Relaxed structures from a DFT study of Ga on Zr's site in ZrSiO4 (I41/amd)

They can include metastable forms and reference structures, such as a clean host or a free molecule. Learned potentials proposed many of the starting structures, and made any amorphous part.

A periodic cell (GaO64Si16Zr15, charge -1), relaxed in r2SCAN:
96
Lattice="6.6226 -6.6226 5.988 6.6226 6.6226 5.988 -6.6226 -6.6226 5.988" pbc="T T T"
O -1.221 -1.655 2.673
O 1.222 -1.654 2.67
Si 0.002 -1.655 3.741
Zr 3.311 1.655 3.742
O 3.345 -2.875 4.174
O 3.347 -0.439 4.175
O 0.004 -2.875 4.813
O 0.002 -0.435 4.813
Zr -0.001 -4.977 5.233
Si 3.394 -1.657 5.261
O -4.527 -4.976 5.66
O -2.089 -4.964 5.666
O 2.088 -4.967 5.667
O 4.525 -4.971 5.658
O 2.089 1.65 5.665
O 4.525 1.662 5.659
O 2.143 -1.656 6.312
O 4.614 -1.66 6.34
Si -3.313 -4.968 6.736
Si 3.312 -4.968 6.736
Zr -0.001 -1.658 6.733
Si 3.312 1.654 6.736
Zr 6.623 4.968 6.737
Ga 6.622 -1.649 6.783
O 6.619 -3.667 7.131
O 6.618 0.363 7.138
O -0.004 -6.18 7.162
O 6.621 -6.14 7.165
O 0.001 -3.744 7.153
O 6.623 2.833 7.164
O -3.313 -6.19 7.809
O 3.319 -6.19 7.808
O -3.312 -3.754 7.811
O 3.308 -3.754 7.812
O 3.316 0.439 7.81
O 3.312 2.876 7.808
Zr -3.298 -8.279 8.243
Zr 3.3 -8.279 8.243
Si -0.001 -4.959 8.232
Si 6.622 -4.887 8.212
Zr 3.349 -1.657 8.231
Si 6.622 1.584 8.215
O -1.216 -8.277 8.644
O 1.218 -8.267 8.639
O -1.221 -1.657 8.649
O 1.218 -1.654 8.648
O 5.375 -1.657 8.712
O 7.863 -1.655 8.707
O 1.224 -4.954 9.296
O -1.226 -4.949 9.296
O 5.404 -4.931 9.3
O 7.84 -4.931 9.298
O 5.406 1.628 9.302
O 7.84 1.624 9.3
Si 0.003 -8.281 9.738
Zr 3.308 -4.967 9.731
Si -0.001 -1.658 9.73
Si 6.621 -1.656 9.732
Zr 3.31 1.653 9.73
Zr 9.936 1.653 9.731
O 3.274 -9.497 10.162
O 3.278 -7.062 10.162
O 3.294 -2.882 10.165
O 9.949 -2.881 10.161
O 3.299 -0.433 10.165
O 9.949 -0.433 10.162
O 0.011 -9.549 10.72
O 0.002 -7.032 10.752
O 0.001 -2.879 10.81
O 6.623 -2.871 10.823
O -0.002 -0.439 10.812
O 6.622 -0.438 10.82
Zr 0 -11.549 11.226
Si 3.23 -8.281 11.249
Zr -0.001 -5.012 11.231
Zr 6.623 -4.955 11.218
Si 3.304 -1.657 11.229
Si 9.942 -1.657 11.227
O 2.095 -4.965 11.649
O 4.533 -4.97 11.654
O 2.011 -8.285 12.33
O 4.482 -8.281 12.294
O 2.09 -1.656 12.309
O 4.526 -1.658 12.3
O 8.721 -1.657 12.297
O 11.156 -1.658 12.308
Si 3.309 -4.969 12.725
Zr 6.625 -1.654 12.73
O 6.618 -6.192 13.134
O 6.627 -3.754 13.153
O 3.309 -6.185 13.798
O 3.308 -3.747 13.797
Zr 3.27 -8.282 14.219
Si 6.623 -4.981 14.219
O 5.395 -4.994 15.278
O 7.85 -5.003 15.278

A periodic cell (GaO64Si16Zr15, charge +1), relaxed in r2SCAN:
96
Lattice="6.6226 -6.6226 5.988 6.6226 6.6226 5.988 -6.6226 -6.6226 5.988" pbc="T T T"
O -1.204 -1.68 2.669
O 1.235 -1.658 2.702
Si -0.002 -1.665 3.753
Zr 3.307 1.639 3.756
O 3.371 -2.86 4.174
O 3.335 -0.438 4.191
O -0.033 -2.868 4.849
O -0.039 -0.457 4.838
Zr -0.008 -4.978 5.235
Si 3.389 -1.656 5.267
O 4.522 -4.963 5.653
O -4.535 -4.937 5.675
O -2.097 -4.943 5.674
O 2.083 -4.909 5.655
O 2.097 1.649 5.67
O 4.543 1.63 5.661
O 2.135 -1.67 6.318
O 4.615 -1.626 6.342
Si 3.307 -4.941 6.725
Zr 0.056 -1.666 6.729
Si 3.325 1.644 6.739
Si -3.318 -4.941 6.75
Zr 6.659 4.978 6.765
O 0.045 -6.185 7.15
O 6.62 -3.658 7.147
Ga 6.414 -1.699 7.073
O 6.559 0.354 7.115
O 6.626 -6.141 7.174
O -0.046 -3.74 7.186
O 6.631 2.827 7.159
O -3.307 -6.17 7.821
O 3.302 -6.17 7.779
O -3.343 -3.726 7.839
O 3.328 -3.725 7.808
O 3.312 0.428 7.816
O 3.347 2.868 7.805
Zr 3.346 -8.274 8.184
Si 0.011 -4.981 8.238
Si 6.63 -4.893 8.222
Si 6.603 1.574 8.213
Zr -3.288 -8.266 8.253
Zr 3.319 -1.639 8.265
O 1.257 -8.402 8.569
O -1.186 -1.656 8.643
O 7.859 -1.663 8.605
O -1.175 -8.137 8.708
O 1.236 -1.668 8.652
O 5.395 -1.662 8.761
O -1.182 -5.069 9.35
O 1.231 -4.938 9.308
O 5.414 -4.914 9.307
O 7.843 -4.946 9.312
O 5.395 1.617 9.309
O 7.826 1.619 9.292
Si 0.079 -8.459 9.662
Zr 3.328 -4.923 9.715
Si 0.029 -1.662 9.737
Zr 3.293 1.656 9.736
Zr 9.93 1.674 9.728
Si 6.682 -1.661 9.751
O 3.188 -9.475 10.14
O 3.318 -7.016 10.059
O 3.308 -2.858 10.178
O 9.996 -2.877 10.187
O 3.304 -0.424 10.181
O 9.96 -0.436 10.184
O -0.099 -9.652 10.657
O 0.567 -7.206 10.763
O 0.011 -2.885 10.812
O 6.695 -2.877 10.821
O 0.025 -0.461 10.823
O 6.692 -0.441 10.814
Si 3.113 -8.199 11.109
Zr -0.011 -11.6 11.224
Zr 6.618 -4.97 11.232
Zr 0.022 -4.923 11.253
Si 9.98 -1.654 11.254
Si 3.327 -1.642 11.254
O 1.476 -7.907 11.749
O 2.097 -4.964 11.656
O 4.53 -4.986 11.658
O 2.112 -1.654 12.333
O 8.75 -1.657 12.293
O 4.558 -1.646 12.316
O 11.198 -1.649 12.313
O 4.097 -8.265 12.361
Si 3.313 -4.973 12.737
Zr 6.651 -1.66 12.712
O 6.623 -6.221 13.127
O 6.581 -3.767 13.166
O 3.244 -6.199 13.808
O 3.336 -3.744 13.807
Si 6.607 -5.011 14.218
Zr 3.363 -8.264 14.351
O 5.376 -5.082 15.268
O 7.841 -5.024 15.273

A periodic cell (GaO64Si16Zr15, charge -3), relaxed in r2SCAN:
96
Lattice="6.6226 -6.6226 5.988 6.6226 6.6226 5.988 -6.6226 -6.6226 5.988" pbc="T T T"
O -1.237 -1.656 2.697
O 1.237 -1.656 2.699
Si -0.001 -1.653 3.743
Zr 3.321 1.673 3.745
O 3.31 -2.868 4.155
O 3.301 -0.429 4.152
O -0.001 -2.888 4.791
O 0 -0.415 4.787
Zr 0.002 -4.963 5.242
Si 3.253 -1.648 5.238
O -4.517 -4.966 5.655
O -2.086 -4.953 5.676
O 2.089 -4.952 5.676
O 4.517 -4.966 5.654
O 2.086 1.655 5.676
O 4.518 1.665 5.655
O 1.976 -1.653 6.234
O 4.367 -1.64 6.373
Si -3.314 -4.957 6.736
Si 3.316 -4.956 6.737
Ga 6.624 -1.65 6.737
Si 3.314 1.659 6.736
Zr 6.624 4.97 6.728
Zr 0 -1.647 6.75
O 6.623 -3.911 7.098
O 0.001 -3.746 7.146
O 6.625 0.604 7.102
O 6.623 -6.303 7.25
O 0.001 -6.174 7.179
O 6.621 2.992 7.238
O -3.318 -6.183 7.799
O 3.318 -6.184 7.799
O -3.307 -3.754 7.818
O 3.308 -3.753 7.819
O 3.306 0.457 7.82
O 3.318 2.885 7.798
Zr -3.311 -8.273 8.226
Zr 3.311 -8.274 8.232
Si 6.623 -5.022 8.237
Si 0.001 -4.946 8.24
Zr 3.378 -1.649 8.211
Si 6.623 1.719 8.238
O -1.228 -8.269 8.608
O 1.229 -8.269 8.608
O -1.226 -1.648 8.66
O 1.227 -1.648 8.66
O 7.968 -1.651 8.907
O 5.278 -1.65 8.907
O 5.403 -4.965 9.32
O 7.843 -4.965 9.321
O -1.243 -4.903 9.271
O 1.244 -4.903 9.271
O 5.401 1.666 9.319
O 7.844 1.667 9.32
Si 0.001 -8.27 9.699
Zr 3.305 -4.949 9.734
Si 0 -1.648 9.73
Zr 3.3 1.655 9.732
Zr 9.943 1.652 9.728
Si 6.623 -1.651 9.764
O 3.314 -9.492 10.144
O 3.322 -7.05 10.142
O 3.253 -2.89 10.191
O 9.994 -2.893 10.191
O 3.254 -0.406 10.191
O 9.992 -0.406 10.191
O 0 -9.618 10.553
O 0 -6.926 10.557
O 0 -2.874 10.8
O 0 -0.425 10.804
O 6.622 -2.879 10.855
O 6.623 -0.421 10.855
Zr 0.001 -11.519 11.247
Si 3.371 -8.271 11.224
Zr 0 -5.024 11.249
Zr 6.62 -4.961 11.233
Si 3.297 -1.648 11.224
Si 9.949 -1.65 11.222
O 2.105 -4.956 11.643
O 4.535 -4.967 11.665
O 4.646 -8.276 12.222
O 2.096 -1.648 12.317
O 4.527 -1.647 12.282
O 8.72 -1.649 12.283
O 11.148 -1.648 12.318
O 2.257 -8.264 12.361
Si 3.308 -4.962 12.726
Zr 6.622 -1.651 12.724
O 6.623 -6.175 13.131
O 6.623 -3.745 13.17
O 3.316 -6.166 13.807
O 3.304 -3.736 13.787
Zr 3.247 -8.269 14.202
Si 6.623 -4.976 14.227
O 5.38 -5.021 15.26
O 7.865 -5.021 15.259

A periodic cell (GaO64Si16Zr15, charge -2, atomic moments summing to 0.9 μB), relaxed in r2SCAN:
96
Lattice="6.6226 -6.6226 5.988 6.6226 6.6226 5.988 -6.6226 -6.6226 5.988" pbc="T T T"
O -1.228 -1.656 2.682
O 1.227 -1.656 2.682
Si -0.001 -1.657 3.742
Zr 3.317 1.659 3.741
O 3.319 -2.875 4.164
O 3.319 -0.437 4.166
O -0.001 -2.885 4.801
O -0.001 -0.429 4.803
Zr 0 -4.972 5.239
Si 3.314 -1.657 5.251
O -4.522 -4.975 5.658
O -2.088 -4.964 5.67
O 2.087 -4.963 5.67
O 4.521 -4.976 5.659
O 2.088 1.653 5.671
O 4.521 1.662 5.658
O 2.052 -1.658 6.279
O 4.481 -1.657 6.359
Si -3.312 -4.967 6.736
Si 3.311 -4.968 6.737
Zr 0 -1.659 6.741
Si 3.312 1.655 6.737
Zr 6.622 4.966 6.731
Ga 6.623 -1.655 6.751
O 6.623 -3.795 7.116
O 6.625 0.482 7.115
O 0.001 -6.183 7.172
O 6.622 -6.227 7.193
O 0 -3.751 7.151
O 6.622 2.914 7.194
O -3.315 -6.192 7.801
O 3.313 -6.193 7.802
O -3.305 -3.758 7.815
O 3.304 -3.758 7.814
O 3.303 0.444 7.814
O 3.316 2.879 7.804
Zr -3.307 -8.278 8.236
Zr 3.306 -8.279 8.234
Si 0 -4.958 8.238
Si 6.623 -4.966 8.222
Zr 3.358 -1.656 8.221
Si 6.623 1.652 8.221
O -1.223 -8.279 8.626
O 1.222 -8.282 8.628
O -1.222 -1.655 8.656
O 1.222 -1.657 8.655
O 5.327 -1.656 8.804
O 7.919 -1.657 8.805
O 5.404 -4.962 9.308
O 7.841 -4.962 9.308
O -1.234 -4.932 9.285
O 1.234 -4.931 9.286
O 5.405 1.646 9.308
O 7.841 1.647 9.308
Si -0.001 -8.28 9.718
Zr 3.305 -4.963 9.729
Si 0 -1.657 9.731
Si 6.622 -1.657 9.745
Zr 3.307 1.649 9.73
Zr 9.939 1.649 9.731
O 3.304 -9.497 10.153
O 3.304 -7.061 10.154
O 3.278 -2.891 10.175
O 9.968 -2.891 10.175
O 3.277 -0.422 10.176
O 9.967 -0.423 10.176
O -0.001 -6.979 10.649
O -0.005 -9.58 10.651
O 0 -2.88 10.805
O 6.622 -2.88 10.834
O 0.001 -0.434 10.806
O 6.623 -0.434 10.835
Zr -0.001 -11.543 11.241
Si 3.309 -8.279 11.24
Zr 0.001 -5.016 11.241
Zr 6.624 -4.964 11.225
Si 3.302 -1.657 11.223
Si 9.943 -1.657 11.224
O 2.102 -4.959 11.646
O 4.536 -4.971 11.658
O 2.14 -8.278 12.347
O 4.57 -8.28 12.269
O 2.094 -1.658 12.311
O 4.527 -1.658 12.29
O 8.718 -1.658 12.29
O 11.151 -1.656 12.31
Si 3.311 -4.968 12.725
Zr 6.623 -1.656 12.726
O 6.624 -6.186 13.138
O 6.621 -3.753 13.16
O 3.319 -6.178 13.802
O 3.309 -3.744 13.791
Zr 3.265 -8.28 14.209
Si 6.623 -4.979 14.226
O 5.388 -5.007 15.273
O 7.857 -5.003 15.273

A periodic cell (GaO168Si42Zr41, charge -1), relaxed in r2SCAN:
252
Lattice="-13.2452 0 5.988 -6.6226 -13.2452 0 3.3113 3.3113 14.9701" pbc="T T T"
O -4.628 -8.277 0.351
Si -3.31 -4.965 0.748
O -6.624 -10.271 1.146
O -6.623 -12.738 1.179
O -9.934 -12.811 1.82
O -3.308 -6.178 1.827
O -3.311 -3.744 1.82
Si -6.624 -11.488 2.228
Si -6.622 -5.061 2.23
Zr -3.311 -1.654 2.243
O -7.872 -8.277 2.735
O -5.387 -8.276 2.73
O -5.404 -1.674 2.667
O -1.218 -1.634 2.668
O -12.029 -11.598 3.319
O -7.842 -11.537 3.313
O -5.407 -11.536 3.313
O -7.839 -5.014 3.315
O -5.404 -5.014 3.314
Zr -9.931 -11.58 3.739
Zr -9.929 -4.974 3.742
Zr -3.313 -4.972 3.739
Si -6.623 -1.668 3.74
Si -6.628 -8.277 3.754
O -9.957 -9.501 4.182
O -9.957 -7.054 4.182
O -3.303 -7.052 4.18
O -9.934 -2.877 4.169
O -3.31 -2.874 4.165
O -3.312 -0.434 4.165
O -13.258 -9.494 4.815
O -6.627 -9.491 4.844
O -13.258 -7.056 4.816
O -6.628 -7.062 4.844
O -6.622 -2.885 4.813
O -6.625 -0.443 4.809
O 0.001 -0.422 4.813
Zr -13.248 -11.588 5.236
Zr -6.624 -11.573 5.232
Si -9.957 -8.277 5.248
Zr -13.246 -4.955 5.242
Zr -6.622 -4.98 5.233
Si -9.933 -1.654 5.238
Si -3.31 -1.654 5.237
O -17.77 -11.593 5.657
O -15.336 -11.588 5.663
O -11.158 -11.592 5.665
O -8.716 -11.591 5.665
O -11.154 -4.96 5.669
O -8.714 -4.963 5.667
O -4.528 -4.961 5.664
O -2.084 -4.962 5.664
O -15.408 -8.276 6.308
O -11.178 -8.276 6.321
O -8.735 -8.277 6.321
O -4.531 -8.277 6.32
O -8.713 -1.656 6.311
O -4.529 -1.655 6.31
O -2.089 -1.653 6.309
O -11.152 -1.647 6.311
Si -16.557 -11.588 6.735
Si -9.937 -11.588 6.736
Zr -13.289 -8.27 6.732
Zr -6.633 -8.277 6.736
Si -9.934 -4.963 6.739
Si -3.306 -4.965 6.733
Zr -6.622 -1.656 6.734
Zr -13.245 -1.61 6.737
O -13.255 -10.366 7.158
O -6.627 -10.371 7.169
O -13.252 -6.172 7.16
O -6.624 -6.183 7.166
O -13.243 -3.725 7.162
O -6.622 -3.744 7.16
O -6.624 0.438 7.158
O 0 0.436 7.163
O -16.556 -10.375 7.812
O -9.938 -10.37 7.81
O -9.935 -6.182 7.813
O -3.307 -6.184 7.806
O -9.931 -3.742 7.811
O -3.306 -3.745 7.805
O -9.935 0.436 7.808
O -3.311 0.437 7.807
Si -13.25 -11.586 8.23
Zr -16.617 -8.277 8.229
Zr -9.952 -8.276 8.23
Zr -3.314 -8.279 8.233
Si -6.621 -4.962 8.235
Si -13.244 -4.949 8.231
Zr -9.933 -1.651 8.232
Zr -3.309 -1.654 8.235
Si -0.002 1.653 8.238
O -14.484 -8.273 8.647
O -12.043 -8.273 8.655
O -7.852 -8.275 8.661
O -5.41 -8.276 8.66
O -7.842 -1.655 8.657
O -5.403 -1.655 8.655
O -1.215 -1.657 8.655
O -12.025 -1.633 8.655
O -14.467 -11.59 9.306
O -12.029 -11.586 9.303
O -14.461 -4.954 9.308
O -12.023 -4.958 9.306
O -7.84 -4.962 9.308
O -5.399 -4.963 9.302
O -1.223 1.654 9.309
O 1.219 1.653 9.309
Zr -16.563 -11.58 9.727
Si -13.268 -8.274 9.723
Si -6.631 -8.278 9.732
Zr -9.928 -4.966 9.734
Zr -3.301 -4.966 9.736
Si -6.622 -1.654 9.729
Si 0.005 -1.655 9.729
Si -13.244 -1.639 9.728
Zr -3.315 1.655 9.732
O -3.31 -7.065 10.148
O -3.308 -2.868 10.145
O -3.311 -0.432 10.148
O -16.55 -9.501 10.167
O -9.941 -9.498 10.154
O -9.939 -7.058 10.157
O -9.933 -2.872 10.155
O -9.934 -0.433 10.155
O -13.256 -9.494 10.8
O -6.631 -9.5 10.8
O -13.255 -7.055 10.8
O -6.629 -7.057 10.804
O -13.241 -2.864 10.797
O -6.624 -2.874 10.802
O -6.624 -0.434 10.799
O 0.005 -0.435 10.8
Zr -13.247 -11.588 11.226
Si -16.558 -8.277 11.232
Si -9.935 -8.28 11.228
Si -3.311 -8.285 11.222
Zr -13.238 -4.962 11.225
Zr -6.6 -4.966 11.238
Si -9.93 -1.653 11.228
Si -3.309 -1.652 11.223
Zr -0.002 1.655 11.231
O -4.519 -4.963 11.624
O -2.089 -4.962 11.621
O -17.778 -11.595 11.653
O -15.338 -11.592 11.653
O -11.141 -4.967 11.657
O -8.699 -4.968 11.655
O -4.532 1.648 11.654
O -2.096 1.647 11.655
O 2.092 1.665 11.655
O -15.337 -8.277 12.306
O -11.155 -8.281 12.301
O -8.715 -8.282 12.299
O -4.538 -8.3 12.282
O -11.149 -1.657 12.301
O -8.71 -1.658 12.3
O -4.534 -1.644 12.286
O -2.084 -1.643 12.285
Zr -13.248 -8.276 12.722
Zr -6.616 -8.274 12.726
Si -9.916 -4.972 12.729
Si -3.304 -4.968 12.718
Zr -13.242 -1.651 12.723
Zr -6.612 -1.661 12.727
Zr -0.004 -1.662 12.727
Si -3.314 1.636 12.732
Si -9.935 1.652 12.724
O -13.244 -10.37 13.149
O -6.629 -10.371 13.148
O -13.231 -6.184 13.144
O -13.231 -3.745 13.144
O -6.627 0.436 13.146
O 0.005 0.436 13.148
O -6.57 -6.184 13.156
O -6.569 -3.75 13.156
O -3.306 -6.228 13.711
O -3.307 -3.722 13.733
O -16.559 -10.374 13.796
O -9.935 -10.385 13.8
O -9.912 -6.192 13.801
O -9.911 -3.753 13.802
O -9.934 0.432 13.797
O -3.312 0.419 13.807
Zr -9.931 -8.292 14.223
Zr -3.312 -8.216 14.22
Si -13.222 -4.965 14.219
Si -6.52 -4.968 14.242
Zr -9.928 -1.661 14.224
Zr -3.31 -1.721 14.223
Si -6.623 1.653 14.22
Si -0.001 1.656 14.221
O -14.463 -8.276 14.644
O -12.024 -8.278 14.644
O -7.843 -8.28 14.646
O -5.41 -8.28 14.641
O -12.02 -1.656 14.644
O -7.841 -1.657 14.647
O -5.408 -1.652 14.642
O -1.213 -1.653 14.642
O -14.447 -4.965 15.284
O -12.003 -4.968 15.291
O -7.771 -4.969 15.293
O -5.305 -4.968 15.325
O -5.404 1.647 15.293
O -1.22 1.648 15.294
O -7.843 1.654 15.293
O 1.219 1.665 15.295
Si -13.243 -8.279 15.717
Si -6.622 -8.278 15.718
Zr -9.894 -4.975 15.72
Si -6.62 -1.656 15.72
Zr -3.312 1.612 15.718
Zr -9.935 1.655 15.72
Ga -3.312 -4.961 15.763
O -16.557 -9.502 16.132
O -9.935 -9.517 16.142
O -9.927 -7.071 16.141
O -3.312 -2.969 16.121
O -9.926 -2.877 16.144
O -3.311 -0.504 16.148
O -9.933 -0.438 16.145
O -13.24 -9.501 16.786
O -13.239 -7.06 16.789
O -6.628 -7.065 16.797
O -13.236 -2.875 16.788
O -6.624 -2.869 16.798
O -6.623 -0.435 16.792
Si -9.934 -8.294 17.212
Zr -13.246 -4.967 17.221
Zr -6.572 -4.967 17.214
Si -9.932 -1.658 17.218
Zr -6.625 1.654 17.215
O -11.151 -4.968 17.637
O -8.71 -4.968 17.636
O -4.53 1.635 17.636
O -8.716 1.663 17.643
O -15.33 -8.301 18.269
O -11.155 -8.282 18.285
O -11.154 -1.655 18.288
O -8.715 -1.651 18.293
Zr -13.252 -8.272 18.713
Si -9.932 -4.964 18.708
Si -9.935 1.675 18.721
O -13.293 -6.184 19.141
O -13.292 -3.749 19.142
O -6.616 2.873 19.133
O -9.935 0.451 19.789
O -9.933 2.89 19.796
Si -13.345 -4.966 20.226
O -12.024 -1.653 20.635

A periodic cell (GaO168Si42Zr41, charge +1), relaxed in r2SCAN:
252
Lattice="-13.2452 0 5.988 -6.6226 -13.2452 0 3.3113 3.3113 14.9701" pbc="T T T"
Si -3.309 -4.98 0.757
O -6.625 -12.741 1.178
O -6.634 -10.265 1.153
O -9.944 -12.8 1.827
O -3.354 -6.194 1.846
O -3.303 -3.752 1.82
Si -6.629 -11.499 2.232
Si -6.638 -5.062 2.221
Zr -3.308 -1.648 2.24
O -5.402 -8.266 2.63
O -5.404 -1.667 2.668
O -1.217 -1.634 2.662
O -7.868 -8.276 2.777
O -12.036 -11.574 3.327
O -7.844 -11.53 3.316
O -5.412 -11.541 3.315
O -7.844 -5.019 3.312
O -5.413 -5.021 3.297
Zr -9.936 -11.584 3.744
Zr -9.933 -4.964 3.744
Zr -3.321 -4.947 3.741
Si -6.623 -1.665 3.743
Si -6.583 -8.272 3.775
O -9.965 -9.495 4.181
O -9.964 -7.054 4.182
O -3.292 -7.058 4.214
O -9.932 -2.874 4.169
O -3.315 -2.867 4.159
O -3.316 -0.429 4.164
O -13.313 -9.481 4.842
O -6.566 -9.489 4.839
O -13.318 -7.073 4.834
O -6.571 -7.057 4.841
O -6.62 -2.883 4.814
O -6.628 -0.441 4.811
O 0.005 -0.421 4.806
Zr -13.259 -11.598 5.242
Zr -6.625 -11.581 5.238
Si -9.944 -8.275 5.25
Zr -13.247 -4.952 5.24
Zr -6.622 -4.966 5.237
Si -9.931 -1.652 5.24
Si -3.312 -1.648 5.236
O -17.787 -11.563 5.663
O -15.352 -11.551 5.669
O -11.167 -11.579 5.67
O -8.722 -11.586 5.662
O -11.157 -4.97 5.67
O -8.713 -4.968 5.662
O -4.526 -4.957 5.653
O -2.082 -4.958 5.656
O -11.177 -8.274 6.315
O -8.723 -8.274 6.318
O -4.522 -8.277 6.346
O -8.711 -1.651 6.314
O -11.151 -1.648 6.312
O -4.53 -1.65 6.309
O -2.089 -1.65 6.302
O -15.799 -8.26 6.37
Si -16.574 -11.556 6.743
Si -9.941 -11.583 6.737
Zr -13.229 -8.275 6.724
Si -9.932 -4.965 6.737
Si -3.303 -4.964 6.724
Zr -6.62 -1.656 6.741
Zr -13.243 -1.629 6.741
Zr -6.619 -8.273 6.758
O -13.274 -10.353 7.166
O -6.632 -10.363 7.165
O -13.263 -6.192 7.157
O -6.614 -6.178 7.169
O -13.248 -3.742 7.158
O -6.613 -3.744 7.166
O -6.628 0.446 7.157
O 0.002 0.447 7.152
O -9.936 -10.363 7.809
O -16.618 -10.338 7.829
O -9.932 -6.186 7.809
O -3.307 -6.183 7.802
O -9.928 -3.743 7.807
O -3.309 -3.744 7.796
O -3.315 0.442 7.812
O -9.936 0.46 7.809
Si -13.254 -11.583 8.234
Si -6.626 -11.586 8.233
Zr -9.923 -8.276 8.245
Zr -3.306 -8.288 8.25
Si -13.25 -4.963 8.228
Si -6.613 -4.96 8.243
Zr -9.928 -1.648 8.227
Zr -3.304 -1.649 8.227
Zr -16.531 -8.269 8.375
O -14.451 -8.276 8.63
O -12.026 -8.279 8.642
O -12.022 -1.633 8.647
O -1.212 -1.626 8.635
O -7.841 -8.26 8.665
O -5.406 -8.278 8.665
O -5.396 -1.662 8.657
O -7.835 -1.645 8.662
O -14.476 -11.584 9.304
O -12.031 -11.581 9.304
O -14.471 -4.971 9.298
O -12.025 -4.966 9.296
O -7.832 -4.961 9.314
O -5.393 -4.963 9.322
O -1.224 1.653 9.306
O 1.218 1.66 9.303
Zr -16.571 -11.601 9.735
Si -13.232 -8.279 9.725
Si -6.622 -8.268 9.74
Zr -9.922 -4.963 9.725
Zr -3.295 -4.965 9.686
Si -6.613 -1.656 9.732
Si -13.241 -1.639 9.72
Si 0.008 -1.634 9.705
Zr -3.313 1.654 9.734
O -9.925 -2.874 10.146
O -3.26 -2.88 10.135
O -9.93 -0.436 10.149
O -16.536 -9.492 10.2
O -9.932 -9.499 10.155
O -9.93 -7.061 10.155
O -3.349 -7.069 10.165
O -3.337 -0.443 10.17
O -13.251 -9.498 10.794
O -6.644 -9.495 10.8
O -13.246 -7.058 10.789
O -6.605 -7.048 10.814
O -13.241 -2.864 10.784
O -6.617 -2.873 10.81
O -6.591 -0.44 10.811
O 0.01 -0.423 10.791
Si -9.925 -8.28 11.229
Si -3.32 -8.312 11.221
Zr -13.233 -4.958 11.207
Zr -6.609 -4.959 11.246
Si -9.923 -1.658 11.222
Si -3.294 -1.677 11.225
Zr -6.624 1.653 11.227
Zr 0.001 1.671 11.225
Si -16.542 -8.276 11.281
O -2.059 -5.085 11.535
O -17.774 -11.599 11.648
O -11.132 -4.967 11.643
O 2.093 1.655 11.649
O -15.334 -11.605 11.651
O -8.691 -4.968 11.652
O -4.489 -4.826 11.688
O -2.091 1.646 11.656
O -4.53 1.652 11.658
O -4.55 -8.377 12.273
O -15.318 -8.277 12.33
O -11.147 -8.283 12.298
O -8.707 -8.278 12.302
O -4.484 -1.767 12.341
O -11.142 -1.657 12.292
O -8.702 -1.658 12.294
O -2.075 -1.636 12.297
Si -3.233 -5.147 12.636
Zr -13.23 -8.282 12.726
Zr -6.614 -8.28 12.731
Si -9.913 -4.97 12.719
Zr -6.617 -1.663 12.731
Zr -13.237 -1.641 12.708
Zr 0.016 -1.618 12.695
Si -9.932 1.648 12.722
Si -3.309 1.654 12.727
O -13.242 -10.377 13.147
O -6.635 -10.367 13.149
O -13.218 -6.186 13.119
O -13.218 -3.736 13.118
O -6.561 -6.182 13.16
O -6.593 -3.749 13.171
O -6.606 0.427 13.15
O 0.005 0.444 13.152
O -3.4 -6.346 13.627
O -2.745 -3.899 13.743
O -16.554 -10.375 13.79
O -9.929 -10.382 13.808
O -9.909 -6.188 13.796
O -9.905 -3.753 13.796
O -9.93 0.43 13.796
O -3.31 0.426 13.805
Zr -9.925 -8.286 14.22
Zr -3.326 -8.288 14.213
Si -13.214 -4.961 14.179
Si -6.541 -4.971 14.244
Zr -9.923 -1.658 14.216
Zr -3.289 -1.619 14.238
Si -6.616 1.649 14.222
Si -0.002 1.664 14.224
O -12.016 -8.286 14.637
O -5.411 -8.289 14.647
O -7.829 -1.66 14.642
O -5.389 -1.67 14.645
O -1.213 -1.667 14.648
O -12.014 -1.639 14.627
O -14.454 -8.272 14.653
O -7.845 -8.269 14.651
O -1.848 -4.593 14.725
O -14.44 -4.961 15.239
O -11.998 -4.967 15.258
O -7.777 -4.979 15.311
O -5.314 -4.941 15.317
O -7.837 1.648 15.293
O -5.395 1.645 15.294
O -1.222 1.649 15.297
O 1.218 1.669 15.296
Si -13.23 -8.288 15.717
Si -6.625 -8.271 15.723
Zr -9.9 -4.975 15.704
Si -6.612 -1.664 15.72
Zr -9.933 1.645 15.711
Zr -3.311 1.648 15.735
O -16.546 -9.512 16.115
O -9.93 -7.061 16.141
Ga -3.541 -5.006 16.062
O -3.374 -2.963 16.087
O -9.924 -2.888 16.141
O -3.305 -0.499 16.137
O -9.921 -0.446 16.138
O -9.935 -9.505 16.152
O -13.24 -2.863 16.744
O -13.227 -9.507 16.788
O -13.213 -7.064 16.782
O -6.617 -7.049 16.795
O -6.625 -2.881 16.797
O -6.614 -0.443 16.792
Zr -13.222 -4.962 17.129
Si -9.94 -8.278 17.219
Zr -6.643 -4.963 17.246
Si -9.924 -1.665 17.21
Zr -6.625 1.652 17.213
O -11.163 -4.986 17.62
O -4.528 1.636 17.637
O -8.714 1.65 17.64
O -8.729 -4.968 17.66
O -15.331 -8.334 18.261
O -11.16 -8.27 18.294
O -11.147 -1.653 18.279
O -8.715 -1.671 18.294
Zr -13.261 -8.281 18.71
Si -9.968 -4.969 18.712
Si -9.934 1.653 18.712
O -13.25 -3.709 19.029
O -13.381 -6.167 19.11
O -6.617 2.879 19.138
O -9.938 0.434 19.786
O -9.929 2.86 19.799
Si -13.46 -4.892 20.079
O -12.028 -1.676 20.636
